Relaxed structures from a DFT study of interstitial F in TiO2 (I41/amd)

They can include metastable forms and reference structures, such as a clean host or a free molecule. Learned potentials proposed many of the starting structures, and made any amorphous part.

A periodic cell (FO48Ti24, charge -1), relaxed in r2SCAN:
73
Lattice="0 0 9.58 -7.5551 7.5551 0 -9.4438 -1.8888 4.79" pbc="T T T"
Ti -3.772 2.804 1.196
Ti -7.756 6.606 1.194
O -5.645 2.726 1.626
O -1.874 -0.191 1.881
O -11.283 6.425 3.149
O -7.547 2.807 3.185
O -3.755 2.826 3.196
O -7.598 6.436 3.17
Ti -5.632 -0.979 3.542
Ti -5.654 2.796 3.588
Ti -9.434 2.851 3.593
Ti -9.441 6.66 3.696
O -9.432 0.935 3.98
O -5.595 0.902 3.986
O -13.255 4.688 3.992
O -9.434 4.717 4.006
O -5.648 4.689 3.988
O -1.888 0.978 4.126
O -9.346 -0.964 5.545
O -5.66 -0.965 5.564
O -13.273 2.801 5.592
O -9.459 2.809 5.572
O -5.698 2.794 5.563
O -9.459 6.614 5.644
Ti -9.443 0.919 5.965
Ti -5.67 0.909 5.983
Ti -13.304 4.708 5.972
Ti -9.48 4.708 5.995
Ti -5.686 4.703 5.969
Ti -1.859 1 6.062
O -11.331 0.9 6.391
O -7.557 0.941 6.389
O -3.782 0.954 6.412
O -11.371 4.706 6.379
O -7.555 4.713 6.382
O -15.164 4.776 6.398
O -9.464 4.635 7.917
O -9.452 0.902 7.963
O -5.687 0.909 7.977
O -1.881 0.954 8.027
O -13.256 4.675 7.951
O -5.684 4.688 7.962
Ti -15.142 4.69 8.34
Ti -11.325 0.943 8.407
Ti -7.577 0.924 8.392
Ti -3.801 0.909 8.376
Ti -11.368 4.697 8.365
Ti -7.558 4.708 8.382
O -7.589 -0.979 8.779
O -11.298 2.821 8.793
O -7.602 2.815 8.783
O -3.776 2.81 8.798
O -11.303 6.585 8.758
O -7.595 6.591 8.774
O -3.848 0.906 10.338
O -11.631 4.69 10.35
F -9.444 5.524 10.276
O -7.566 0.923 10.357
O -11.309 0.969 10.411
O -15.088 4.695 10.366
O -7.271 4.677 10.358
Ti -7.472 -0.965 10.767
Ti -11.353 2.885 10.8
Ti -7.535 2.854 10.769
Ti -11.117 6.602 10.769
O -9.42 -0.955 11.198
O -5.619 -0.896 11.177
O -13.246 2.732 11.208
O -9.436 2.917 11.178
O -7.518 -0.981 12.754
O -11.338 2.839 12.773
Ti -9.407 -0.96 13.163
Ti -13.242 2.799 13.169

A periodic cell (FO48Ti24, charge +1), relaxed in r2SCAN:
73
Lattice="0 0 9.58 -7.5551 7.5551 0 -9.4438 -1.8888 4.79" pbc="T T T"
Ti -3.734 2.821 1.238
Ti -7.504 6.565 1.219
O -5.617 2.802 1.605
O -9.396 6.585 1.63
O -7.515 2.799 3.207
O -3.734 2.765 3.204
O -7.514 6.516 3.208
O -11.293 6.567 3.198
Ti -5.666 -0.972 3.616
Ti -9.401 2.79 3.62
Ti -5.642 2.829 3.605
Ti -9.356 6.539 3.621
O -9.416 0.912 4.027
O -5.619 0.911 4.041
O -1.829 0.892 4.023
O -13.199 4.683 4.015
O -9.398 4.681 4.027
O -5.58 4.703 4.006
O -9.397 -0.988 5.605
O -5.614 -0.993 5.56
O -13.207 2.801 5.628
O -9.394 2.792 5.61
O -5.645 2.816 5.553
O -9.412 6.571 5.605
Ti -9.394 0.91 6.001
Ti -5.621 0.912 5.992
Ti -1.849 0.901 6.006
Ti -13.183 4.709 6.018
Ti -9.395 4.684 6.018
Ti -5.625 4.672 6.011
O -11.282 0.871 6.429
O -7.506 0.887 6.431
O -3.736 0.928 6.422
O -15.06 4.708 6.436
O -11.294 4.653 6.409
O -7.508 4.701 6.424
O -5.596 0.197 8.004
O -9.403 0.917 8.007
O -1.854 0.907 8.006
O -5.63 1.661 7.97
O -5.624 4.581 8.015
O -9.413 4.698 7.986
O -13.167 4.815 8.017
Ti -11.303 0.847 8.4
Ti -7.569 0.911 8.409
Ti -3.68 1.042 8.404
Ti -11.285 4.552 8.377
Ti -15.061 4.706 8.419
Ti -7.527 4.671 8.414
O -7.711 -0.997 8.846
O -11.316 2.779 8.782
O -7.705 2.819 8.846
O -3.526 2.841 8.844
F -11.065 6.558 8.763
O -7.51 6.572 8.808
O -3.803 0.865 10.323
O -11.303 4.708 10.341
O -11.299 0.913 10.386
O -7.435 0.906 10.372
O -15.047 4.677 10.411
O -7.481 4.688 10.403
Ti -7.539 -0.99 10.786
Ti -11.289 2.797 10.828
Ti -7.519 2.798 10.793
Ti -11.299 6.562 10.9
O -9.413 -0.967 11.224
O -5.633 -0.997 11.195
O -13.179 2.799 11.222
O -9.404 2.785 11.209
O -7.524 -0.969 12.797
O -11.283 2.855 12.772
Ti -9.395 -0.991 13.213
Ti -13.188 2.837 13.2

A periodic cell (FO48Ti24, charge +3), relaxed in r2SCAN:
73
Lattice="0 0 9.58 -7.5551 7.5551 0 -9.4438 -1.8888 4.79" pbc="T T T"
Ti -3.8 2.88 1.191
Ti -7.476 6.57 1.214
O -5.662 2.796 1.583
O -9.377 6.647 1.633
O -7.539 2.826 3.2
O -3.794 2.789 3.154
O -11.263 6.538 3.201
O -7.491 6.559 3.206
Ti -5.601 -0.993 3.594
Ti -9.437 2.793 3.6
Ti -5.696 2.884 3.583
Ti -9.33 6.53 3.623
O -9.358 0.908 4.013
O -5.635 0.927 3.996
O -1.844 0.892 4.013
O -13.164 4.702 4.016
O -9.404 4.674 4.008
O -5.587 4.723 3.985
O -9.302 -0.981 5.588
O -5.628 -0.959 5.586
O -13.182 2.81 5.604
O -9.427 2.775 5.596
O -5.634 2.829 5.568
O -9.426 6.568 5.603
Ti -5.653 0.944 5.859
Ti -9.467 0.9 5.958
Ti -1.752 0.869 5.96
Ti -13.165 4.736 6.019
Ti -9.4 4.656 6.003
Ti -5.643 4.717 5.991
O -11.348 0.745 6.326
O -15.042 4.668 6.416
O -11.287 4.669 6.404
O -7.513 4.728 6.394
O -7.466 0.926 6.537
O -3.814 0.89 6.524
O -9.576 1.015 7.949
O -1.717 0.977 7.972
O -9.398 4.58 7.966
O -5.637 4.666 7.988
O -13.144 4.869 8.006
O -5.841 1.163 8.189
Ti -3.449 1.051 8.349
Ti -11.44 0.845 8.4
Ti -11.271 4.548 8.369
Ti -15.037 4.734 8.395
Ti -7.526 4.704 8.39
Ti -7.86 0.951 8.486
O -7.611 -0.933 8.791
O -11.398 2.776 8.782
O -7.586 2.819 8.827
O -3.739 2.82 8.777
F -10.835 6.528 8.782
O -7.523 6.579 8.797
O -5.238 0.235 8.873
O -3.795 0.855 10.308
O -11.3 4.698 10.342
O -11.363 0.892 10.364
O -7.597 0.924 10.413
O -15.03 4.708 10.364
O -7.54 4.707 10.389
Ti -7.471 -0.972 10.765
Ti -11.318 2.767 10.812
Ti -7.555 2.835 10.797
Ti -11.236 6.493 10.896
O -9.376 -1.004 11.164
O -5.594 -0.98 11.207
O -13.194 2.845 11.206
O -9.442 2.811 11.193
O -7.471 -0.993 12.759
O -11.311 2.763 12.774
Ti -9.274 -0.997 13.211
Ti -13.213 2.862 13.16

A periodic cell (FO48Ti24, atomic moments summing to 0.9 μB), relaxed in r2SCAN:
73
Lattice="0 0 9.58 -7.5551 7.5551 0 -9.4438 -1.8888 4.79" pbc="T T T"
Ti -3.787 2.812 1.185
Ti -7.548 6.601 1.186
O -1.88 -0.145 1.611
O -5.669 2.81 1.611
F -9.482 5.468 1.731
O -7.563 2.82 3.172
O -3.773 2.816 3.174
O -7.578 6.544 3.157
O -11.311 6.558 3.165
Ti -5.661 -0.966 3.572
Ti -9.446 2.824 3.583
Ti -5.67 2.81 3.577
Ti -9.446 6.579 3.612
O -9.45 0.935 3.974
O -5.654 0.922 3.981
O -1.879 0.93 4.032
O -13.209 4.704 3.988
O -5.664 4.704 3.986
O -9.429 4.681 4.076
O -9.263 -0.95 5.536
O -5.683 -0.961 5.56
O -13.229 2.81 5.579
O -9.476 2.793 5.588
O -5.677 2.811 5.566
O -9.452 6.596 5.564
Ti -9.433 0.919 5.977
Ti -5.665 0.926 5.973
Ti -1.888 0.946 5.991
Ti -13.223 4.708 5.967
Ti -9.446 4.689 6.003
Ti -5.668 4.698 5.975
O -11.336 0.835 6.371
O -3.779 0.926 6.385
O -7.545 0.973 6.392
O -15.132 4.728 6.38
O -11.345 4.724 6.385
O -7.556 4.711 6.387
O -13.243 4.718 7.946
O -9.447 0.909 7.955
O -5.665 0.879 7.963
O -1.882 0.962 7.978
O -9.452 4.66 7.994
O -5.667 4.735 7.963
Ti -11.332 0.91 8.373
Ti -7.554 0.929 8.369
Ti -3.779 0.922 8.371
Ti -15.118 4.697 8.372
Ti -11.349 4.683 8.373
Ti -7.551 4.706 8.376
O -7.587 -0.968 8.775
O -11.315 2.805 8.76
O -7.56 2.809 8.771
O -3.765 2.82 8.775
O -11.214 6.59 8.803
O -7.663 6.598 8.796
O -3.945 0.933 10.328
O -11.56 4.687 10.312
O -7.383 4.698 10.323
O -11.339 0.934 10.362
O -7.545 0.927 10.359
O -15.089 4.701 10.358
Ti -7.553 -0.964 10.755
Ti -11.346 2.829 10.761
Ti -7.551 2.822 10.759
Ti -11.328 6.598 10.768
O -9.435 -0.962 11.171
O -5.643 -0.928 11.167
O -13.234 2.755 11.186
O -9.446 2.84 11.153
O -7.54 -0.997 12.737
O -11.331 2.846 12.741
Ti -9.433 -0.949 13.159
Ti -13.223 2.808 13.16

A periodic cell (FO48Ti24, charge +2, atomic moments summing to 0.9 μB), relaxed in r2SCAN:
73
Lattice="0 0 9.58 -7.5551 7.5551 0 -9.4438 -1.8888 4.79" pbc="T T T"
Ti -3.738 2.829 1.232
Ti -7.501 6.559 1.224
O -5.623 2.803 1.599
O -9.39 6.582 1.636
O -7.521 2.8 3.195
O -3.755 2.759 3.203
O -7.507 6.544 3.213
O -11.292 6.559 3.201
Ti -5.648 -0.99 3.606
Ti -9.412 2.802 3.612
Ti -5.658 2.842 3.594
Ti -9.352 6.539 3.621
O -9.419 0.91 4.022
O -5.639 0.912 4.021
O -1.842 0.889 4.031
O -13.199 4.688 4.017
O -9.379 4.683 4.027
O -5.583 4.703 4
O -9.392 -0.987 5.599
O -5.615 -0.983 5.565
O -13.213 2.806 5.628
O -9.389 2.788 5.601
O -5.651 2.815 5.554
O -9.446 6.572 5.614
Ti -5.659 0.916 5.921
Ti -9.426 0.907 5.976
Ti -1.833 0.892 6.002
Ti -13.174 4.708 6.021
Ti -9.391 4.678 6.018
Ti -5.621 4.686 6.007
O -11.293 0.877 6.435
O -15.057 4.696 6.431
O -11.288 4.65 6.412
O -7.504 4.731 6.418
O -7.507 0.885 6.46
O -3.784 0.926 6.47
O -9.456 0.919 8.016
O -1.826 0.891 8.002
O -5.603 1.652 8.014
O -9.4 4.644 7.993
O -5.618 4.574 8.011
O -13.16 4.815 8.013
O -5.559 0.249 8.078
Ti -11.363 0.844 8.42
Ti -7.694 0.908 8.411
Ti -3.605 1.042 8.44
Ti -11.277 4.542 8.381
Ti -15.048 4.694 8.406
Ti -7.511 4.704 8.402
O -7.654 -0.986 8.822
O -11.334 2.77 8.792
O -7.63 2.799 8.808
F -11.041 6.548 8.769
O -7.498 6.571 8.805
O -3.493 2.848 8.851
O -3.788 0.866 10.337
O -11.301 4.706 10.342
O -11.343 0.901 10.401
O -7.471 0.907 10.369
O -15.045 4.685 10.397
O -7.502 4.681 10.389
Ti -7.521 -0.987 10.789
Ti -11.294 2.798 10.828
Ti -7.519 2.792 10.801
Ti -11.286 6.553 10.899
O -9.411 -0.97 11.207
O -5.625 -0.991 11.192
O -13.182 2.811 11.224
O -9.409 2.775 11.193
O -7.516 -0.974 12.784
O -11.282 2.871 12.773
Ti -9.362 -0.988 13.213
Ti -13.185 2.84 13.2

A periodic cell (FO48Ti24, charge +2, atomic moments summing to 0.9 μB), relaxed in r2SCAN:
73
Lattice="0 0 9.58 -7.5551 7.5551 0 -9.4438 -1.8888 4.79" pbc="T T T"
Ti -7.546 6.583 1.238
Ti -3.795 2.98 1.465
O -5.662 2.836 1.68
O -9.436 6.598 1.651
O -7.543 6.616 3.221
O -7.57 2.791 3.254
O -3.777 2.953 3.322
O -11.321 6.55 3.274
Ti -5.688 -0.847 3.632
Ti -9.412 6.55 3.643
Ti -9.465 2.785 3.652
Ti -5.729 2.876 3.682
O -1.881 0.909 4.031
O -9.436 4.676 4.036
O -9.512 0.908 4.059
O -5.622 0.972 4.052
O -5.724 4.728 4.057
O -13.202 4.83 4.059
O -13.218 2.777 5.489
O -9.422 -0.973 5.628
O -9.479 2.791 5.632
O -9.336 6.551 5.608
O -5.774 -0.949 5.651
O -5.609 2.835 5.653
Ti -9.456 0.902 6.044
Ti -1.814 0.871 5.989
Ti -5.708 0.958 6.026
Ti -9.438 4.673 6.024
Ti -5.703 4.742 6.024
Ti -13.233 4.766 6.066
O -3.767 0.66 6.328
O -7.56 0.961 6.434
O -15.101 4.649 6.44
O -11.333 4.716 6.448
O -11.338 0.877 6.493
O -7.559 4.644 6.454
O -3.773 2.966 7.946
O -1.879 0.806 7.975
O -9.421 0.913 8.048
O -5.632 0.955 7.997
O -13.214 4.657 8.023
O -9.445 4.725 8.022
O -5.661 4.753 8.019
Ti -3.759 0.605 8.179
Ti -7.534 0.944 8.432
Ti -11.315 4.612 8.424
Ti -15.118 4.736 8.432
Ti -7.567 4.702 8.437
Ti -11.277 0.881 8.457
O -7.494 -0.949 8.818
O -11.262 2.789 8.85
O -7.525 2.82 8.842
O -7.519 6.59 8.835
O -11.374 6.528 8.924
O -3.579 2.338 9.094
O -11.419 0.891 10.445
O -7.506 0.934 10.405
O -15.186 4.733 10.41
O -11.262 4.66 10.449
O -7.593 4.693 10.425
Ti -7.533 -0.943 10.811
F -3.821 0.889 10.763
Ti -11.308 2.753 10.836
Ti -7.564 2.818 10.828
Ti -11.309 6.438 10.934
O -9.424 -0.906 11.216
O -9.439 2.74 11.235
O -13.228 3.013 11.165
O -5.658 -0.997 11.251
O -7.556 -0.912 12.81
O -11.347 2.832 12.8
Ti -13.242 3.124 13.088
Ti -9.433 -0.971 13.219

A periodic cell (FO48Ti24, charge -1), relaxed in r2SCAN:
73
Lattice="0 0 9.58 -7.5551 7.5551 0 -9.4438 -1.8888 4.79" pbc="T T T"
Ti -3.904 2.926 1.236
Ti -7.5 6.647 1.214
O -9.45 6.617 1.618
O -5.746 2.643 1.674
O -7.613 2.857 3.215
O -3.833 2.901 3.212
O -11.364 6.617 3.22
O -7.553 6.617 3.195
Ti -5.716 -0.947 3.601
Ti -5.731 2.841 3.644
Ti -9.48 2.874 3.616
Ti -9.455 6.634 3.58
O -13.416 4.764 3.942
O -9.472 0.987 4.034
O -1.938 0.971 3.965
O -9.507 4.745 4.021
O -5.707 4.736 4.005
O -5.691 0.957 4.051
F -11.748 3.499 5.058
O -5.678 -0.965 5.588
O -9.52 -0.905 5.595
O -13.796 2.801 5.629
O -5.695 2.848 5.617
O -9.348 2.882 5.627
O -9.363 6.658 5.554
Ti -5.676 0.927 6.005
Ti -9.485 0.99 6.007
Ti -1.904 0.974 5.976
Ti -13.094 4.679 5.969
Ti -5.652 4.748 6.013
Ti -9.424 4.781 6.027
O -7.566 0.922 6.407
O -3.787 0.945 6.407
O -11.388 1.062 6.389
O -7.554 4.827 6.421
O -15.108 4.881 6.413
O -11.275 5.149 6.547
O -13.198 4.61 7.932
O -9.471 0.937 7.974
O -5.67 0.99 8.002
O -1.905 0.971 7.973
O -9.416 4.706 8.022
O -5.658 4.663 7.963
Ti -11.378 0.977 8.356
Ti -7.569 0.952 8.378
Ti -3.782 0.988 8.419
Ti -15.09 4.732 8.355
Ti -7.502 4.747 8.412
Ti -11.299 4.785 8.424
O -11.302 2.869 8.744
O -7.51 -0.934 8.783
O -7.562 2.845 8.8
O -3.737 2.874 8.83
O -7.525 6.647 8.802
O -11.346 6.669 8.845
O -11.358 0.96 10.329
O -7.66 0.95 10.353
O -3.784 0.98 10.398
O -15.103 4.749 10.37
O -7.481 4.744 10.391
O -11.373 4.76 10.395
Ti -11.342 2.866 10.723
Ti -7.58 -0.931 10.778
Ti -7.593 2.839 10.772
Ti -11.341 6.679 10.816
O -9.469 -0.918 11.19
O -5.694 -0.889 11.2
O -13.227 2.903 11.209
O -9.445 2.934 11.165
O -11.313 2.636 12.601
O -7.601 -0.845 12.76
Ti -9.472 -0.903 13.191
Ti -13.141 2.861 13.231

A periodic cell (FO48Ti24, charge -1), relaxed in r2SCAN:
73
Lattice="0 0 9.58 -7.5551 7.5551 0 -9.4438 -1.8888 4.79" pbc="T T T"
Ti -3.769 2.82 1.19
Ti -7.522 6.637 1.231
O -5.663 2.803 1.599
O -9.363 6.965 1.78
O -11.296 6.499 3.131
O -7.564 2.8 3.177
O -3.771 2.848 3.198
O -7.501 6.565 3.231
Ti -5.629 -0.965 3.562
Ti -9.468 2.821 3.56
Ti -5.663 2.819 3.577
Ti -9.389 6.627 3.64
O -9.483 0.93 3.954
O -5.62 0.933 3.982
O -1.894 0.969 4.049
O -13.242 4.708 4.002
O -9.412 4.719 3.96
O -5.662 4.708 4.004
O -9.384 -0.932 5.543
O -9.456 2.815 5.524
O -5.656 -0.938 5.572
O -13.216 2.832 5.605
O -5.753 2.825 5.554
O -9.449 6.619 5.613
Ti -9.439 4.717 5.938
Ti -9.458 0.935 5.961
Ti -5.696 0.944 5.971
Ti -1.893 0.978 6.014
Ti -13.193 4.734 6.011
Ti -5.688 4.711 5.973
O -11.333 0.921 6.402
O -7.583 0.922 6.381
O -3.801 0.958 6.388
O -15.096 4.799 6.414
O -11.318 4.812 6.423
O -7.547 4.815 6.38
O -9.407 4.389 7.809
O -5.717 1.098 7.939
O -1.915 0.874 8
O -9.451 0.961 7.967
O -13.191 4.613 7.959
O -5.703 4.686 7.992
Ti -3.841 0.887 8.363
Ti -11.331 0.961 8.415
Ti -7.571 0.959 8.389
Ti -15.036 4.724 8.404
Ti -7.569 4.73 8.388
Ti -11.221 4.752 8.428
O -11.72 6.653 8.705
O -7.492 -0.93 8.789
O -7.554 2.846 8.827
O -3.782 2.826 8.824
O -11.319 2.855 8.814
O -7.519 6.6 8.787
F -9.831 5.7 9.575
O -3.745 0.91 10.36
O -11.328 0.96 10.392
O -7.611 0.956 10.374
O -15.027 4.729 10.38
O -11.704 4.688 10.424
O -7.501 4.751 10.407
Ti -11.197 6.598 10.749
Ti -7.486 -0.928 10.79
Ti -11.408 2.895 10.796
Ti -7.578 2.851 10.786
O -9.442 -0.953 11.183
O -5.643 -0.833 11.192
O -13.278 2.683 11.227
O -9.478 2.919 11.16
O -7.533 -0.956 12.76
O -11.361 2.859 12.779
Ti -9.447 -0.965 13.136
Ti -13.26 2.806 13.197

A periodic cell (FO96Ti48, charge -1), relaxed in r2SCAN:
145
Lattice="0 -7.5551 9.58 0 7.5551 9.58 -11.3326 -7.5551 0" pbc="T T T"
O -4.071 -2.84 0.788
Ti -7.562 -4.724 1.208
Ti -0.202 -0.922 1.206
O -5.692 -4.798 1.633
O -1.883 -0.157 1.892
O -7.574 -4.735 3.203
O -3.783 -4.689 3.195
O -3.727 -1.098 3.172
O -0.046 -1.099 3.178
Ti -9.481 -8.506 3.567
Ti -9.457 -4.724 3.6
Ti -5.679 -4.725 3.601
Ti -5.627 -0.953 3.563
Ti -1.885 -0.863 3.699
O -9.504 -6.62 4.004
O -5.675 -6.614 4.003
O -5.692 -2.839 4.005
O -1.887 -2.808 4.036
O -1.887 1.003 4.137
O -9.48 -8.495 5.59
O -9.448 -4.719 5.583
O -5.672 -4.724 5.591
O -1.892 -4.709 5.592
O -5.634 -0.943 5.589
O -1.889 2.884 5.617
O -1.892 -0.909 5.66
Ti -9.444 -10.381 5.99
Ti -9.458 -6.614 5.996
Ti -5.676 -6.615 5.987
Ti -9.448 -2.825 5.986
Ti -5.671 -2.827 5.992
Ti -1.891 -2.822 6.006
Ti -5.655 0.938 5.997
Ti -1.89 1.003 6.07
O -7.57 -6.615 6.397
O -3.785 -6.613 6.388
O -11.322 -2.791 6.396
O -7.553 -2.826 6.402
O -3.781 -2.836 6.408
O 0 -2.834 6.408
O -3.778 0.978 6.438
O -0.002 0.978 6.44
O -1.891 4.679 7.932
O -9.441 -10.376 7.988
O -9.441 -6.6 7.997
O -5.673 -6.609 7.969
O -1.889 -6.578 7.978
O -9.445 -2.84 7.966
O -5.672 -2.822 7.988
O -1.891 -2.813 7.995
O -5.67 0.95 7.997
O -1.889 0.953 8.047
Ti -7.552 -10.387 8.391
Ti -11.326 -6.593 8.431
Ti -7.556 -6.611 8.392
Ti -3.79 -6.613 8.381
Ti -11.328 -2.815 8.401
Ti -7.563 -2.831 8.392
Ti -3.783 -2.823 8.397
Ti 0 -2.818 8.395
Ti -7.554 0.944 8.392
Ti -3.784 0.961 8.429
O -11.325 -8.488 8.807
O -7.537 -8.5 8.798
O -3.734 -8.491 8.782
O -7.547 -4.719 8.798
O -3.773 -4.711 8.791
O -0.008 -4.708 8.788
O -7.574 -0.944 8.8
O -3.787 -0.934 8.808
O -3.748 2.848 8.804
O -0.034 2.85 8.805
O -0.048 6.623 8.784
O -11.235 -14.158 10.34
O -3.865 -6.608 10.342
F -1.889 5.542 10.312
O -7.506 -10.387 10.383
O -11.32 -6.592 10.399
O -7.528 -6.61 10.371
O -11.038 -2.838 10.368
O -7.603 -2.831 10.384
O -3.777 -2.828 10.384
O 0.001 -2.825 10.382
O -7.583 0.945 10.372
O -3.787 0.962 10.398
Ti -11.312 -8.481 10.795
Ti -7.476 -8.495 10.792
Ti -3.566 -8.48 10.788
Ti -11.312 -4.663 10.788
Ti -7.547 -4.723 10.788
Ti -3.771 -4.722 10.771
Ti -0.004 -4.721 10.771
Ti -7.631 -0.939 10.794
Ti -3.796 -0.926 10.794
Ti -3.799 2.894 10.793
O -9.447 -12.247 11.196
O -9.416 -8.496 11.191
O -5.61 -8.43 11.201
O -9.418 -4.795 11.213
O -5.661 -4.698 11.195
O -1.888 -4.743 11.181
O -9.5 -0.873 11.204
O -5.693 -0.941 11.19
O -1.888 -0.924 11.19
O -1.887 2.927 11.185
O -11.323 -8.484 12.773
O -7.525 -8.504 12.772
O -11.326 -4.689 12.774
O -7.536 -4.737 12.782
O -3.762 -4.717 12.767
O -0.012 -4.721 12.765
O -7.583 -0.948 12.773
O -3.786 -0.933 12.773
Ti -9.425 -8.499 13.161
Ti -9.431 -4.722 13.18
Ti -5.652 -4.729 13.178
Ti -1.887 -4.692 13.195
Ti -5.683 -0.947 13.161
Ti -1.889 -0.915 13.165
Ti -1.886 2.88 13.175
O -9.447 -10.386 13.575
O -9.429 -6.611 13.582
O -5.6 -6.624 13.583
O -9.413 -2.837 13.586
O -5.661 -2.834 13.576
O -1.886 -2.812 13.571
O -1.889 0.975 13.572
O -9.424 -8.497 15.158
O -9.444 -4.723 15.171
O -5.668 -4.723 15.162
O -5.69 -0.944 15.159
O -1.892 -0.917 15.154
Ti -9.437 -6.612 15.566
Ti -5.668 -2.829 15.565
Ti -1.892 -2.796 15.584
Ti -1.891 0.963 15.571
O -11.329 -6.612 15.966
O -7.543 -6.615 15.976
O -7.562 -2.827 15.981
O -3.793 -2.796 15.976
O -9.438 -6.608 17.547
O -5.67 -2.842 17.546
Ti -11.32 -6.604 17.957
Ti -3.791 -2.822 17.98
O -7.565 -4.719 18.378

A periodic cell (FO96Ti48, charge +1), relaxed in r2SCAN:
145
Lattice="0 -7.5551 9.58 0 7.5551 9.58 -11.3326 -7.5551 0" pbc="T T T"
O -3.794 -2.803 0.738
Ti -7.557 -4.724 1.187
O -5.665 -4.722 1.592
O -1.884 -0.93 1.609
O -11.323 -8.499 3.186
O -7.554 -4.723 3.176
O -3.778 -4.713 3.17
O -3.781 -0.935 3.187
Ti -9.431 -8.498 3.593
Ti -9.441 -4.713 3.591
Ti -5.676 -4.705 3.586
Ti -1.852 -0.942 3.599
O -9.438 -6.606 4.001
O -5.663 -6.606 4.023
O -5.67 -2.821 3.989
O -1.895 -2.828 3.994
O -1.881 0.944 3.998
O -5.673 -4.698 5.538
O -9.439 -8.499 5.58
O -9.431 -4.716 5.581
O -1.891 -4.716 5.578
O -5.675 -0.943 5.578
O -1.884 -0.942 5.574
O -1.881 2.827 5.577
Ti -9.447 -10.39 5.987
Ti -9.439 -6.607 5.975
Ti -5.663 -6.61 5.965
Ti -9.443 -2.823 5.987
Ti -5.672 -2.84 5.989
Ti -1.885 -2.829 5.989
Ti -1.88 0.943 5.984
O -11.325 -6.609 6.396
O -7.543 -6.627 6.408
O -3.777 -6.592 6.397
O -7.553 -2.824 6.404
O -3.782 -2.822 6.404
O -0.001 -2.83 6.384
O -3.776 0.939 6.39
O -0.003 4.72 6.383
O -5.669 -5.858 7.949
O -9.453 -10.436 7.965
O -5.629 -7.321 7.99
O -9.443 -6.603 7.976
O -1.887 -6.607 7.975
O -5.664 -2.931 7.993
O -9.457 -2.779 7.967
O -1.881 -2.773 7.964
O -5.663 0.938 7.969
O -1.891 0.938 7.975
O -1.889 4.692 7.963
Ti -11.331 -10.383 8.379
Ti -7.567 -10.378 8.385
Ti -7.612 -6.607 8.388
Ti -3.71 -6.479 8.366
Ti -11.331 -2.827 8.377
Ti -7.57 -2.841 8.391
Ti -3.772 -2.809 8.379
Ti -7.551 0.945 8.38
Ti -3.783 0.905 8.367
Ti -0.012 0.949 8.383
F -3.541 -8.524 8.734
O -11.307 -8.494 8.788
O -7.752 -8.519 8.817
O -11.321 -4.718 8.784
O -7.758 -4.697 8.821
O -3.568 -4.68 8.817
O -0.025 -4.718 8.788
O -7.546 -0.946 8.784
O -3.794 -0.948 8.789
O -3.8 2.815 8.761
O -0.02 6.617 8.786
O -3.844 -6.654 10.294
O -7.47 -6.612 10.346
O -11.317 -14.163 10.369
O -7.539 -10.391 10.377
O -11.326 -2.828 10.367
O -7.524 -2.827 10.383
O -3.798 -2.829 10.387
O -0.007 -2.829 10.37
O -7.557 0.948 10.362
O -3.768 0.957 10.36
O -0.021 0.951 10.367
Ti -11.328 -12.272 10.774
Ti -7.583 -8.508 10.769
Ti -7.567 -4.717 10.774
Ti -3.774 -4.704 10.801
Ti -11.322 -0.94 10.772
Ti -7.552 -0.942 10.769
Ti -3.782 -0.934 10.793
Ti -0.008 -0.94 10.771
Ti -3.782 2.836 10.795
Ti 0 2.84 10.772
Ti -3.787 -8.509 10.882
O -9.443 -12.268 11.179
O -9.455 -8.476 11.192
O -5.677 -8.521 11.181
O -1.887 -4.75 11.191
O -9.449 -4.738 11.189
O -5.661 -4.721 11.169
O -9.44 -0.944 11.181
O -5.665 -0.915 11.177
O -1.893 -0.943 11.181
O -1.894 2.856 11.177
O -11.328 -12.27 12.765
O -7.572 -8.488 12.769
O -7.56 -4.73 12.763
O -3.777 -4.738 12.762
O -7.553 -0.937 12.76
O -3.779 -0.939 12.762
O -0.008 -0.947 12.765
O -0.006 2.841 12.762
Ti -9.462 -8.493 13.18
Ti -5.715 -8.494 13.18
Ti -9.448 -4.718 13.172
Ti -5.678 -4.721 13.165
Ti -1.878 -4.724 13.172
Ti -5.671 -0.952 13.165
Ti -1.889 -0.951 13.17
Ti -1.883 2.839 13.172
O -9.441 -10.383 13.579
O -9.457 -6.605 13.581
O -5.669 -6.609 13.574
O -9.437 -2.83 13.575
O -5.669 -2.837 13.564
O -1.895 -2.836 13.573
O -1.89 0.945 13.576
O -5.655 -0.96 15.12
O -9.451 -8.492 15.161
O -9.447 -4.72 15.157
O -5.674 -4.719 15.155
O -1.899 -0.947 15.159
Ti -1.882 0.942 15.547
Ti -9.445 -6.604 15.564
Ti -5.673 -6.604 15.559
Ti -5.676 -2.819 15.559
Ti -1.88 -2.839 15.559
O -7.558 -6.609 15.971
O -3.782 -2.867 15.967
O -7.55 -2.833 15.981
O -0.005 0.945 15.976
O -9.442 -6.601 17.558
O -5.657 -2.717 17.569
Ti -3.775 -2.964 17.928
Ti -11.31 -6.604 17.965
O -7.533 -4.716 18.359
